Relaxed structures: LaSF

In LaSF, one F atom in 8 was replaced by O, Cl or Br. All runs used one cell of 24 atoms, in which the atoms and the lattice relaxed.

LaSF (Pnma), relaxed in AM05 (SIESTA):
{"group": "Pnma", "cell": {"a": 6.878, "b": 4.217, "c": 9.272}, "sites": [["F", "4c", 0.0466, 0.75, 0.0972], ["La", "4c", 0.2312, 0.25, 0.0662], ["S", "4c", 0.136, 0.25, 0.3712]]}

O substituting for F in LaSF (Pnma), 1 in 8, spin-polarized, relaxed in r2SCAN (VASP):
24
Lattice="-6.8356 4.2391 0.0257 6.8356 4.2391 -0.0257 0.036 -4.2391 -9.3876" pbc="T T T"
O -0.641 1.06 -8.832
La -1.553 -1.086 -8.701
La -1.553 3.206 -8.701
F -0.27 -3.179 -8.435
S 2.456 -1.063 -8.154
S 2.456 3.182 -8.154
S -0.87 -1.023 -5.881
S -0.87 3.143 -5.881
F 3.168 1.06 -5.64
F -3.654 1.06 -5.532
La 1.916 -1.063 -5.316
La 1.916 3.182 -5.316
La -1.746 5.299 -4.132
La -1.779 1.06 -3.969
F -3.017 3.202 -3.765
F 3.818 3.157 -3.79
S 1.054 1.06 -3.456
S 0.995 5.299 -3.476
S -2.405 5.299 -1.259
S -2.535 1.06 -1.193
F 0.288 3.1 -0.934
F 0.288 7.498 -0.934
La 1.545 1.06 -0.594
La 1.425 5.299 -0.607

O substituting for F in LaSF (Pnma), 1 in 8, spin-polarized, relaxed in PBEsol (Quantum ESPRESSO):
24
Lattice="-6.8097 4.1668 -0.0239 6.8097 4.1668 0.0239 -0.0319 -4.1668 -9.31" pbc="T T T"
La -1.524 -0.967 -8.64
La -1.524 3.05 -8.64
O -0.431 1.042 -8.535
F -0.329 -3.125 -8.383
S 2.449 -1.093 -8.094
S 2.449 3.176 -8.094
S -0.934 -1.027 -5.806
S -0.934 3.11 -5.806
F -3.701 1.042 -5.553
F 3.092 1.042 -5.575
La 1.835 -1.048 -5.292
La 1.835 3.131 -5.292
La -1.869 1.042 -3.962
La -1.849 5.208 -4.045
F -3.123 3.127 -3.755
F 3.687 3.123 -3.731
S 0.932 1.042 -3.474
S 0.915 5.208 -3.461
S -2.513 5.208 -1.286
S -2.484 1.042 -1.18
F 0.318 3.081 -0.956
F 0.318 7.336 -0.956
La 1.544 1.042 -0.638
La 1.461 5.208 -0.566

O substituting for F in LaSF (Pnma), 1 in 8, spin-polarized, relaxed in AM05 (SIESTA):
24
Lattice="-6.7617 4.2426 0.0289 6.7617 4.2426 -0.0289 0.0401 -4.2426 -9.3679" pbc="T T T"
O -0.619 1.061 -8.786
La -1.527 -1.091 -8.673
La -1.527 3.213 -8.673
F -0.255 -3.182 -8.383
S 2.418 -1.054 -8.162
S 2.418 3.175 -8.162
S -0.873 -1.023 -5.844
S -0.873 3.145 -5.844
F 3.145 1.061 -5.657
F -3.604 1.061 -5.549
La 1.902 -1.063 -5.319
La 1.902 3.185 -5.319
La -1.732 5.303 -4.1
La -1.762 1.061 -3.95
F 3.772 3.161 -3.755
F -2.989 3.203 -3.726
S 1.064 1.061 -3.47
S 1.005 5.303 -3.498
S -2.493 1.061 -1.169
S -2.375 5.303 -1.231
F 0.273 3.104 -0.96
F 0.273 7.503 -0.96
La 1.529 1.061 -0.602
La 1.41 5.303 -0.623

Cl substituting for F in LaSF (Pnma), 1 in 8, relaxed in r2SCAN (VASP):
24
Lattice="-6.9679 4.2686 0.1829 6.9679 4.2686 -0.1829 0.242 -4.2686 -9.2276" pbc="T T T"
La -1.35 -1.152 -8.597
La -1.35 3.287 -8.597
F 0.037 -3.201 -8.349
S 2.884 -1.1 -8.167
S -4.084 -1.034 -7.984
Cl 0.329 1.067 -7.634
S -0.944 -1.196 -5.74
S -0.944 3.33 -5.74
F 3.165 1.067 -5.572
La 1.908 -1.047 -5.363
F -3.812 1.067 -5.446
La 1.908 3.181 -5.363
La -1.845 1.067 -4.042
F 3.827 3.216 -3.876
La -1.841 5.336 -3.915
F -3.141 3.187 -3.693
S 0.981 1.067 -3.492
S 1.024 5.336 -3.505
S -2.496 1.067 -1.21
S -2.383 5.336 -1.056
F 0.344 3.219 -0.886
F 0.344 7.452 -0.886
La 1.694 5.336 -0.757
La 1.682 1.067 -0.678

Cl substituting for F in LaSF (Pnma), 1 in 8, relaxed in PBEsol (Quantum ESPRESSO):
24
Lattice="-6.8696 4.2297 0.1842 6.8696 4.2297 -0.1842 0.2426 -4.2297 -9.1403" pbc="T T T"
La -1.32 -1.142 -8.501
La -1.32 3.257 -8.501
F 0.056 -3.172 -8.246
S 2.839 -1.084 -8.105
S -4.03 -1.031 -7.921
Cl 0.339 1.057 -7.536
S -0.939 -1.177 -5.673
S -0.939 3.292 -5.673
F 3.136 1.057 -5.542
F -3.752 1.057 -5.419
La 1.883 -1.034 -5.329
La 1.883 3.149 -5.329
La -1.825 1.057 -3.99
La -1.815 5.287 -3.861
F 3.768 3.184 -3.818
F -3.102 3.161 -3.634
S 0.975 1.057 -3.477
S 1.015 5.287 -3.495
S -2.459 1.057 -1.181
S -2.34 5.287 -1.022
F 0.333 3.187 -0.901
F 0.333 7.387 -0.901
La 1.66 5.287 -0.757
La 1.66 1.057 -0.686

Cl substituting for F in LaSF (Pnma), 1 in 8, relaxed in AM05 (SIESTA):
24
Lattice="-6.9052 4.2698 0.1817 6.9052 4.2698 -0.1817 0.2389 -4.2698 -9.2051" pbc="T T T"
La -1.339 -1.156 -8.571
La -1.339 3.291 -8.571
F 0.039 -3.202 -8.309
S 2.841 -1.09 -8.164
S -4.064 -1.044 -7.982
Cl 0.324 1.067 -7.585
S -0.943 -1.189 -5.715
S -0.943 3.324 -5.715
F 3.15 1.067 -5.577
F -3.776 1.067 -5.458
La 1.895 -1.044 -5.354
La 1.895 3.179 -5.354
La -1.827 1.067 -4.032
La -1.821 5.337 -3.895
F 3.798 3.216 -3.843
F -3.108 3.189 -3.661
S 0.983 1.067 -3.501
S 1.023 5.337 -3.519
S -2.478 1.067 -1.192
S -2.347 5.337 -1.029
F 0.333 3.213 -0.907
F 0.333 7.461 -0.907
La 1.662 5.337 -0.758
La 1.667 1.067 -0.68

Br substituting for F in LaSF (Pnma), 1 in 8, relaxed in r2SCAN (VASP):
24
Lattice="-7.0039 4.2858 0.2044 7.0039 4.2858 -0.2044 0.271 -4.2858 -9.22" pbc="T T T"
La -1.34 -1.18 -8.603
La -1.34 3.322 -8.603
F 0.071 -3.214 -8.357
S 2.947 -1.11 -8.182
S -4.057 -1.033 -7.978
Br 0.419 1.071 -7.495
S -0.951 -1.244 -5.728
S -0.951 3.386 -5.728
F 3.186 1.071 -5.55
La 1.923 -1.053 -5.361
F -3.835 1.071 -5.438
La 1.923 3.195 -5.361
La -1.845 1.071 -4.072
F 3.852 3.241 -3.896
La -1.852 5.357 -3.895
F -3.152 3.188 -3.692
S 0.982 1.071 -3.492
S 1.034 5.357 -3.514
S -2.506 1.071 -1.232
S -2.384 5.357 -1.034
F 0.352 3.24 -0.878
F 0.352 7.475 -0.878
La 1.723 5.357 -0.792
La 1.697 1.071 -0.678

Br substituting for F in LaSF (Pnma), 1 in 8, relaxed in PBEsol (Quantum ESPRESSO):
24
Lattice="-6.91 4.2459 0.2049 6.91 4.2459 -0.2049 0.2707 -4.2459 -9.1289" pbc="T T T"
La -1.313 -1.17 -8.506
La -1.313 3.293 -8.506
F 0.088 -3.184 -8.252
S 2.902 -1.091 -8.114
S -4.008 -1.032 -7.909
Br 0.422 1.061 -7.398
S -0.944 -1.225 -5.662
S -0.944 3.348 -5.662
F 3.159 1.061 -5.516
F -3.779 1.061 -5.406
La 1.9 -1.039 -5.324
La 1.9 3.162 -5.324
La -1.822 1.061 -4.021
F 3.798 3.208 -3.838
La -1.826 5.307 -3.84
F -3.112 3.161 -3.633
S 0.976 1.061 -3.474
S 1.021 5.307 -3.502
S -2.472 1.061 -1.207
S -2.348 5.307 -0.998
F 0.341 3.209 -0.89
F 0.341 7.406 -0.89
La 1.691 5.307 -0.789
La 1.679 1.061 -0.683

Br substituting for F in LaSF (Pnma), 1 in 8, relaxed in AM05 (SIESTA):
24
Lattice="-6.9446 4.2881 0.2025 6.9446 4.2881 -0.2025 0.2669 -4.2881 -9.1943" pbc="T T T"
La -1.332 -1.186 -8.576
La -1.332 3.33 -8.576
F 0.07 -3.216 -8.318
S 2.902 -1.098 -8.175
S -4.043 -1.046 -7.972
Br 0.405 1.072 -7.449
S -0.947 -1.238 -5.702
S -0.947 3.382 -5.702
F 3.172 1.072 -5.554
F -3.8 1.072 -5.445
La 1.914 -1.051 -5.348
La 1.914 3.195 -5.348
La -1.821 1.072 -4.063
F 3.828 3.241 -3.862
La -1.835 5.36 -3.873
F -3.116 3.191 -3.66
S 0.987 1.072 -3.501
S 1.03 5.36 -3.527
S -2.494 1.072 -1.216
S -2.351 5.36 -1.003
F 0.34 3.236 -0.897
F 0.34 7.484 -0.897
La 1.688 5.36 -0.791
La 1.687 1.072 -0.677
